Relaxed structures: TaNbN

In TaNbN, one N atom in 9 was replaced by C or Se. All runs used one cell of 27 atoms, in which the atoms and the lattice relaxed.

C substituting for N in TaNbN (P3m1), 1 in 9, relaxed in PBEsol (VASP):
{"group": "R3m", "cell": {"a": 9.294, "c": 14.465}, "sites": [["C", "3a", 0, 0, 0.9998], ["N", "3a", 0, 0, 0.3339], ["N", "3a", 0, 0, 0.667], ["N", "18c", 0.0008, 0.3341, 0.6672], ["Nb", "9b", 0.2219, 0.4437, 0.5825], ["Nb", "9b", 0.2221, 0.111, 0.5833], ["Nb", "9b", 0.2222, 0.4444, 0.9168], ["Ta", "9b", 0.1109, 0.5555, 0.7502], ["Ta", "9b", 0.111, 0.2221, 0.4163], ["Ta", "9b", 0.1111, 0.2222, 0.7496]]}

Se substituting for N in TaNbN (P3m1), 1 in 9, relaxed in PBEsol (VASP):
{"group": "R3m", "cell": {"a": 9.395, "c": 14.673}, "sites": [["N", "3a", 0, 0, 0.3315], ["N", "3a", 0, 0, 0.6694], ["N", "18c", 0.0014, 0.3344, 0.6676], ["Nb", "9b", 0.2086, 0.4172, 0.5724], ["Nb", "9b", 0.2196, 0.1098, 0.5856], ["Nb", "9b", 0.2219, 0.4438, 0.9185], ["Se", "3a", 0, 0, 0.9978], ["Ta", "9b", 0.0859, 0.5429, 0.7605], ["Ta", "9b", 0.1097, 0.2195, 0.4136], ["Ta", "9b", 0.1106, 0.5553, 0.4147]]}
